Relaxed structures from a DFT study of Pb on Ge's site in GeTe (R3m)

They can include metastable forms and reference structures, such as a clean host or a free molecule. Learned potentials proposed many of the starting structures, and made any amorphous part.

A periodic cell (Ge24PbTe25), relaxed in r2SCAN+rVV10:
50
Lattice="0 0 -10.8076 10.4285 6.0209 -3.6025 0 -12.0418 -3.6025" pbc="T T T"
Ge 8.316 -4.829 -14.46
Ge 10.406 -1.183 -14.445
Te 2.115 -6.001 -12.952
Te 4.172 -2.391 -12.972
Te 8.357 -2.391 -12.951
Te 6.265 -6.011 -12.948
Te 6.268 1.203 -12.945
Te 0.024 -9.51 -12.835
Te 8.255 4.76 -12.845
Ge 4.16 -7.241 -10.871
Ge 8.327 -7.23 -10.912
Ge 6.191 -3.597 -10.914
Ge 10.407 -3.618 -10.912
Ge 8.335 -0.015 -10.867
Ge 6.228 3.59 -10.861
Ge 10.405 3.59 -10.856
Ge 2.079 -3.626 -10.84
Ge 4.168 -0.028 -10.823
Te 8.303 -4.77 -9.451
Te 4.192 -4.819 -9.357
Te 2.108 -8.407 -9.347
Te 0.021 -4.775 -9.32
Te 6.295 -1.194 -9.345
Te 4.169 2.402 -9.327
Te 8.36 2.406 -9.341
Te 2.208 -1.255 -9.234
Ge 2.063 -6.037 -7.267
Ge 10.41 1.141 -7.313
Ge 2.085 1.203 -7.258
Ge 6.244 1.196 -7.265
Ge 6.223 -6.055 -7.223
Ge 4.184 -2.445 -7.244
Ge 8.331 -2.419 -7.235
Te 0.023 -7.237 -5.765
Te 0.024 0.008 -5.752
Te 8.361 0.01 -5.755
Te 6.296 3.633 -5.757
Te 4.177 -7.221 -5.742
Te 2.113 -3.612 -5.749
Te 6.31 -3.623 -5.713
Te 4.208 -0.001 -5.746
Ge 4.151 -4.824 -3.669
Ge 2.067 -1.216 -3.707
Ge 6.227 -1.22 -3.665
Ge 4.198 2.419 -3.711
Ge 2.062 -8.427 -3.618
Ge 8.3 2.39 -3.624
Te 0.02 -2.468 -2.246
Te 2.162 1.244 -2.222
Pb -0.001 -0.003 -0.13

A periodic cell (Ge24PbTe25, charge -2), relaxed in r2SCAN+rVV10:
50
Lattice="0 0 -10.8076 10.4285 6.0209 -3.6025 0 -12.0418 -3.6025" pbc="T T T"
Ge 8.354 -4.843 -14.47
Ge 10.418 -1.197 -14.434
Te 2.107 -6.002 -12.962
Te 8.348 -2.395 -12.951
Te 6.257 -6.04 -12.933
Te 4.153 -2.382 -12.948
Te 10.411 1.244 -12.903
Te 0.012 -9.523 -12.814
Te 6.207 1.174 -12.841
Te 8.19 4.697 -12.79
Ge 4.192 -7.266 -10.865
Ge 6.185 -3.605 -10.905
Ge 10.425 -3.647 -10.923
Ge 4.2 0.031 -10.947
Ge 8.307 0.025 -10.864
Ge 6.224 3.557 -10.906
Ge 2.069 -3.59 -10.83
Te 4.183 -4.823 -9.352
Te 8.296 -4.799 -9.424
Te 2.101 -8.437 -9.327
Te 6.248 -1.202 -9.319
Te 8.311 2.398 -9.287
Te 10.394 5.984 -9.258
Te 2.159 -1.266 -9.156
Te 4.087 2.336 -9.221
Ge 8.399 4.81 -7.401
Ge 2.045 -6.045 -7.256
Ge 0.058 -2.385 -7.321
Ge 4.166 -2.392 -7.263
Ge 2.103 1.183 -7.348
Ge 6.268 1.221 -7.303
Ge 10.417 1.182 -7.339
Ge 6.253 -6.097 -7.235
Ge 8.317 -2.403 -7.213
Te 0.002 -7.24 -5.764
Te 10.376 3.517 -5.75
Te 4.159 -7.243 -5.704
Te 2.079 -3.616 -5.7
Te 6.296 -3.629 -5.722
Te 4.138 -0.022 -5.674
Te 8.33 0.018 -5.71
Te 6.276 3.602 -5.691
Ge 2.067 -1.208 -3.755
Ge 6.237 -1.168 -3.687
Ge 4.283 2.427 -3.748
Ge 8.305 2.415 -3.728
Ge 2.111 -8.451 -3.636
Ge 4.159 -4.819 -3.646
Te 2.137 1.218 -2.178
Pb 0.002 -0.023 -0.172

A periodic cell (Ge49PbTe50), relaxed in r2SCAN+rVV10:
100
Lattice="10.4285 -6.0209 -7.205 0 12.0418 -7.205 10.4285 6.0209 7.205" pbc="T T T"
Ge 10.429 3.543 -10.826
Ge 8.334 7.159 -10.827
Ge 12.525 7.159 -10.829
Te 10.425 6.065 -9.358
Te 4.162 9.685 -9.359
Te 12.51 9.685 -9.351
Te 16.683 9.687 -9.359
Te 10.424 -1.148 -9.349
Te 8.338 2.457 -9.348
Te 12.512 2.46 -9.35
Te 6.245 6.067 -9.346
Te 14.6 6.066 -9.345
Te 8.337 9.689 -9.349
Ge 8.341 -2.418 -7.193
Ge 12.516 -2.417 -7.195
Ge 10.431 1.163 -7.225
Ge 8.352 4.766 -7.234
Ge 12.507 4.764 -7.232
Ge 2.12 8.37 -7.201
Ge 6.269 8.364 -7.222
Ge 10.429 8.351 -7.238
Ge 14.588 8.364 -7.223
Ge 4.212 11.97 -7.205
Ge 8.352 11.97 -7.234
Ge 12.505 11.971 -7.235
Ge 16.646 11.972 -7.201
Te 6.263 3.672 -5.754
Te 10.426 3.669 -5.751
Te 14.585 3.669 -5.754
Te 8.346 7.266 -5.75
Te 12.504 7.264 -5.751
Te 10.423 10.857 -5.761
Te 10.425 -3.42 -5.659
Te 8.333 0.081 -5.743
Te 12.519 0.078 -5.744
Te 4.184 7.26 -5.743
Te 16.666 7.261 -5.744
Te 2.226 10.831 -5.665
Te 18.628 10.833 -5.668
Te 6.28 10.877 -5.741
Te 14.568 10.876 -5.74
Ge 4.236 2.384 -3.662
Ge 16.627 2.384 -3.664
Ge 10.429 13.124 -3.673
Ge 6.26 -1.259 -3.619
Ge 14.597 -1.261 -3.621
Ge 10.43 -1.229 -3.6
Ge 8.353 2.37 -3.6
Ge 12.506 2.366 -3.6
Ge 2.085 5.968 -3.617
Ge 6.266 5.978 -3.602
Ge 10.428 5.975 -3.598
Ge 14.594 5.977 -3.602
Ge 18.774 5.967 -3.618
Ge 4.187 9.565 -3.61
Ge 8.341 9.569 -3.601
Ge 12.517 9.57 -3.603
Ge 16.673 9.566 -3.61
Ge 6.26 13.186 -3.623
Ge 14.596 13.186 -3.623
Te 10.423 15.634 -2.259
Te 2.136 1.295 -2.226
Te 14.588 1.268 -2.151
Te 18.712 1.294 -2.224
Te 8.34 12.084 -2.152
Te 12.51 12.085 -2.152
Te 6.265 1.269 -2.149
Te 10.424 1.283 -2.113
Te 4.174 4.876 -2.147
Te 8.338 4.875 -2.13
Te 12.512 4.875 -2.133
Te 16.677 4.876 -2.146
Te 6.271 8.466 -2.122
Te 10.426 8.48 -2.129
Te 14.578 8.468 -2.122
Ge 6.252 3.555 -0.023
Ge 10.429 3.553 -0.014
Ge 14.606 3.555 -0.023
Ge 4.173 7.181 -0.028
Ge 8.339 7.174 -0.017
Ge 12.52 7.175 -0.017
Ge 16.684 7.182 -0.026
Ge 6.253 10.778 -0.021
Ge 10.431 10.791 -0.017
Ge 14.603 10.779 -0.02
Ge 8.31 14.391 0.002
Te 4.169 2.465 1.463
Te 8.333 2.453 1.455
Te 12.516 2.453 1.456
Te 16.679 2.465 1.466
Te 6.24 6.075 1.457
Te 10.426 6.082 1.461
Te 14.607 6.075 1.458
Te 8.341 9.693 1.455
Te 12.51 9.691 1.46
Te 10.423 13.305 1.456
Ge 8.326 4.755 3.53
Ge 12.531 4.754 3.533
Ge 10.428 8.391 3.547
Pb 10.429 5.996 7.089

A periodic cell (Ge49PbTe50), relaxed in r2SCAN+rVV10:
100
Lattice="10.4285 -6.0209 -7.205 0 12.0418 -7.205 10.4285 6.0209 7.205" pbc="T T T"
Ge 10.429 3.602 -10.824
Ge 8.338 7.227 -10.821
Ge 12.518 7.225 -10.823
Te 10.427 -1.206 -9.362
Te 8.34 2.402 -9.352
Te 12.517 2.401 -9.354
Te 6.252 6.02 -9.354
Te 10.428 6.017 -9.366
Te 14.603 6.02 -9.355
Te 4.169 9.633 -9.361
Te 8.339 9.638 -9.353
Te 12.514 9.638 -9.351
Te 16.682 9.633 -9.361
Ge 8.341 -2.366 -7.197
Ge 12.514 -2.367 -7.197
Ge 10.426 1.216 -7.213
Ge 8.352 4.82 -7.223
Ge 12.501 4.82 -7.225
Ge 2.118 8.418 -7.189
Ge 6.263 8.422 -7.216
Ge 10.426 8.406 -7.23
Ge 14.589 8.422 -7.217
Ge 18.737 8.416 -7.191
Ge 4.203 12.024 -7.193
Ge 16.649 12.024 -7.192
Te 6.268 3.618 -5.764
Te 10.427 3.614 -5.757
Te 14.586 3.619 -5.764
Te 8.347 7.214 -5.761
Te 12.506 7.215 -5.76
Te 10.428 10.81 -5.768
Te 10.428 -3.468 -5.674
Te 8.331 0.028 -5.749
Te 12.522 0.027 -5.75
Te 4.19 7.201 -5.747
Te 16.663 7.201 -5.747
Te 2.203 10.772 -5.675
Te 6.285 10.827 -5.749
Te 14.568 10.826 -5.746
Te 18.651 10.773 -5.671
Ge 4.227 2.438 -3.662
Ge 16.625 2.438 -3.662
Ge 10.425 13.18 -3.664
Ge 6.253 -1.207 -3.615
Ge 10.427 -1.185 -3.602
Ge 14.596 -1.207 -3.615
Ge 8.351 2.42 -3.598
Ge 12.502 2.421 -3.6
Ge 2.087 6.017 -3.613
Ge 6.268 6.029 -3.601
Ge 10.426 6.027 -3.601
Ge 14.584 6.03 -3.6
Ge 18.767 6.02 -3.614
Ge 4.184 9.626 -3.605
Ge 8.343 9.623 -3.601
Ge 12.509 9.624 -3.598
Ge 16.671 9.625 -3.602
Ge 6.255 13.25 -3.616
Ge 14.6 13.251 -3.616
Te 2.137 1.225 -2.239
Te 6.265 1.208 -2.153
Te 14.587 1.21 -2.152
Te 18.716 1.225 -2.239
Te 4.182 4.82 -2.155
Te 16.673 4.822 -2.156
Te 8.339 12.028 -2.156
Te 12.516 12.031 -2.155
Te 10.428 15.595 -2.234
Te 10.428 1.232 -2.122
Te 8.344 4.822 -2.133
Te 12.508 4.823 -2.132
Te 6.28 8.415 -2.123
Te 10.426 8.424 -2.133
Te 14.575 8.416 -2.122
Ge 8.353 -0.008 -0.017
Ge 12.501 -0.006 -0.016
Ge 6.254 3.608 -0.009
Ge 10.426 3.608 -0.01
Ge 14.602 3.608 -0.009
Ge 4.177 7.238 -0.013
Ge 8.338 7.23 -0.004
Ge 12.513 7.231 -0.005
Ge 16.676 7.237 -0.015
Ge 6.245 10.834 -0.017
Ge 10.426 10.843 -0.01
Ge 14.607 10.833 -0.015
Te 8.339 2.397 1.444
Te 12.515 2.4 1.444
Te 6.253 6.016 1.448
Te 14.602 6.018 1.447
Te 8.336 9.642 1.447
Te 12.518 9.641 1.448
Te 4.171 2.405 1.454
Te 16.687 2.406 1.456
Te 10.427 6.018 1.451
Te 10.429 13.245 1.46
Ge 8.323 4.801 3.541
Ge 12.528 4.804 3.54
Ge 10.426 8.445 3.541
Pb 10.428 6.029 7.092

A periodic cell (Ge24PbTe25), relaxed in HSE06:
50
Lattice="0 0 -10.8076 10.4285 6.0209 -3.6025 0 -12.0418 -3.6025" pbc="T T T"
Ge 8.317 -4.829 -14.457
Ge 10.409 -1.186 -14.44
Te 2.114 -6 -12.955
Te 6.265 -6.012 -12.957
Te 4.173 -2.392 -12.976
Te 8.357 -2.394 -12.957
Te 6.266 1.198 -12.952
Te 8.241 4.753 -12.857
Te 0.026 -9.492 -12.844
Ge 4.163 -7.237 -10.861
Ge 6.197 -3.601 -10.906
Ge 10.409 -3.617 -10.915
Ge 8.334 -0.018 -10.863
Ge 6.225 3.59 -10.853
Ge 10.408 3.591 -10.855
Ge 2.082 -3.63 -10.827
Ge 4.174 -0.025 -10.815
Te 8.316 -4.779 -9.454
Te 2.11 -8.407 -9.353
Te 4.194 -4.818 -9.359
Te 6.296 -1.197 -9.351
Te 8.359 2.405 -9.354
Te 0.018 -4.78 -9.323
Te 4.164 2.401 -9.326
Te 2.224 -1.259 -9.243
Ge 2.062 -6.037 -7.261
Ge 10.411 1.142 -7.302
Ge 2.082 1.2 -7.253
Ge 6.246 1.199 -7.257
Ge 8.327 4.806 -7.312
Ge 6.221 -6.054 -7.215
Ge 4.181 -2.44 -7.237
Ge 8.331 -2.41 -7.224
Te 0.019 -7.236 -5.772
Te 2.109 -3.613 -5.753
Te 0.02 0.006 -5.759
Te 4.206 0.003 -5.751
Te 8.358 0.013 -5.756
Te 6.295 3.632 -5.764
Te 4.174 -7.221 -5.747
Te 6.303 -3.621 -5.719
Ge 4.152 -4.821 -3.658
Ge 2.073 -1.221 -3.71
Ge 6.231 -1.221 -3.659
Ge 4.198 2.419 -3.698
Ge 2.068 -8.422 -3.609
Ge 8.298 2.388 -3.613
Te 0.022 -2.455 -2.249
Te 2.146 1.235 -2.233
Pb -0.001 -0.003 -0.139

A periodic cell (Ge24PbTe25, charge -2), relaxed in HSE06:
50
Lattice="0 0 -10.8076 10.4285 6.0209 -3.6025 0 -12.0418 -3.6025" pbc="T T T"
Ge 8.348 -4.838 -14.458
Ge 10.418 -1.198 -14.432
Te 2.109 -6.007 -12.954
Te 4.155 -2.383 -12.957
Te 8.35 -2.399 -12.951
Te 6.256 -6.035 -12.943
Te 6.207 1.174 -12.852
Te 10.411 1.242 -12.912
Te 0.009 -9.519 -12.822
Te 8.19 4.694 -12.793
Ge 4.189 -7.263 -10.853
Ge 6.184 -3.603 -10.901
Ge 10.422 -3.648 -10.913
Ge 4.201 0.032 -10.943
Ge 8.314 0.016 -10.852
Ge 6.23 3.559 -10.9
Ge 2.067 -3.591 -10.82
Te 4.176 -4.822 -9.355
Te 8.293 -4.803 -9.437
Te 2.098 -8.434 -9.331
Te 6.242 -1.198 -9.328
Te 8.31 2.39 -9.293
Te 10.392 5.976 -9.273
Te 2.148 -1.267 -9.16
Te 4.084 2.334 -9.23
Ge 8.403 4.814 -7.398
Ge 2.041 -6.043 -7.257
Ge 0.067 -2.394 -7.315
Ge 4.167 -2.396 -7.251
Ge 2.109 1.189 -7.338
Ge 6.272 1.227 -7.298
Ge 10.426 1.179 -7.326
Ge 6.251 -6.085 -7.221
Ge 8.315 -2.406 -7.218
Te 0.004 -7.242 -5.765
Te 10.367 3.522 -5.762
Te 4.159 -7.238 -5.721
Te 2.079 -3.619 -5.71
Te 6.295 -3.627 -5.715
Te 4.136 -0.024 -5.682
Te 8.332 0.013 -5.728
Te 6.279 3.605 -5.702
Ge 2.069 -1.209 -3.748
Ge 6.244 -1.173 -3.677
Ge 4.287 2.431 -3.742
Ge 8.31 2.415 -3.727
Ge 2.105 -8.447 -3.623
Ge 4.16 -4.817 -3.644
Te 2.136 1.215 -2.189
Pb 0.003 -0.021 -0.152

A periodic cell (Ge24PbTe25), relaxed in DD-RSH-CAM:
50
Lattice="0 0 -10.8076 10.4285 6.0209 -3.6025 0 -12.0418 -3.6025" pbc="T T T"
Ge 8.314 -4.829 -14.464
Ge 10.407 -1.183 -14.454
Te 4.171 -2.391 -12.963
Te 2.114 -5.999 -12.945
Te 6.261 -6.014 -12.94
Te 8.359 -2.391 -12.945
Te 6.264 1.2 -12.939
Te 0.024 -9.513 -12.83
Te 8.251 4.759 -12.84
Ge 4.162 -7.237 -10.876
Ge 6.191 -3.598 -10.922
Ge 10.41 -3.618 -10.921
Ge 8.337 -0.016 -10.875
Ge 6.228 3.592 -10.868
Ge 10.407 3.591 -10.862
Ge 2.079 -3.624 -10.846
Ge 4.168 -0.026 -10.832
Te 8.302 -4.768 -9.445
Te 2.107 -8.405 -9.343
Te 0.02 -4.777 -9.313
Te 4.189 -4.817 -9.349
Te 6.293 -1.195 -9.343
Te 4.168 2.399 -9.319
Te 8.355 2.404 -9.338
Te 2.21 -1.255 -9.229
Ge 2.063 -6.037 -7.273
Ge 10.408 1.137 -7.319
Ge 2.088 1.202 -7.263
Ge 6.246 1.196 -7.272
Ge 8.33 4.811 -7.315
Ge 6.221 -6.054 -7.23
Ge 4.185 -2.441 -7.25
Ge 8.332 -2.412 -7.241
Te 0.021 -7.241 -5.758
Te 6.296 3.631 -5.752
Te 4.175 -7.221 -5.734
Te 2.114 -3.615 -5.741
Te 6.307 -3.622 -5.709
Te 0.021 0.008 -5.746
Te 4.208 -0.001 -5.738
Te 8.356 0.011 -5.744
Ge 4.154 -4.822 -3.671
Ge 2.071 -1.217 -3.714
Ge 6.23 -1.221 -3.669
Ge 4.2 2.423 -3.718
Ge 2.067 -8.425 -3.622
Ge 8.301 2.389 -3.628
Te 0.023 -2.473 -2.241
Te 2.161 1.244 -2.219
Pb 0.003 -0.004 -0.14

A periodic cell (Ge24PbTe25, charge -2), relaxed in DD-RSH-CAM:
50
Lattice="0 0 -10.8076 10.4285 6.0209 -3.6025 0 -12.0418 -3.6025" pbc="T T T"
Ge 8.347 -4.836 -14.474
Ge 10.416 -1.196 -14.444
Te 2.107 -6.009 -12.94
Te 6.255 -6.035 -12.924
Te 4.153 -2.383 -12.939
Te 8.346 -2.398 -12.936
Te 10.412 1.242 -12.893
Te 0.008 -9.519 -12.803
Te 6.212 1.176 -12.845
Te 8.195 4.698 -12.779
Ge 4.199 0.027 -10.953
Ge 4.187 -7.261 -10.87
Ge 6.18 -3.601 -10.917
Ge 10.42 -3.649 -10.928
Ge 8.315 0.016 -10.87
Ge 6.228 3.563 -10.912
Ge 2.066 -3.591 -10.842
Te 8.285 -4.797 -9.424
Te 2.095 -8.433 -9.312
Te 4.173 -4.823 -9.34
Te 6.244 -1.198 -9.311
Te 8.311 2.39 -9.278
Te 10.396 5.979 -9.264
Te 4.088 2.336 -9.221
Te 2.151 -1.266 -9.147
Ge 8.4 4.816 -7.404
Ge 2.041 -6.044 -7.27
Ge 0.064 -2.399 -7.324
Ge 4.171 -2.399 -7.265
Ge 2.108 1.192 -7.346
Ge 6.272 1.223 -7.312
Ge 10.426 1.174 -7.346
Ge 6.251 -6.083 -7.24
Ge 8.315 -2.408 -7.234
Te 0.002 -7.245 -5.752
Te 10.37 3.513 -5.755
Te 4.16 -7.237 -5.705
Te 2.081 -3.621 -5.694
Te 6.295 -3.63 -5.702
Te 4.137 -0.024 -5.666
Te 8.332 0.011 -5.711
Te 6.282 3.608 -5.692
Ge 2.07 -1.21 -3.758
Ge 4.285 2.434 -3.758
Ge 4.159 -4.817 -3.657
Ge 6.245 -1.175 -3.696
Ge 8.314 2.412 -3.737
Ge 2.104 -8.447 -3.643
Te 2.144 1.221 -2.177
Pb 0.001 -0.017 -0.161
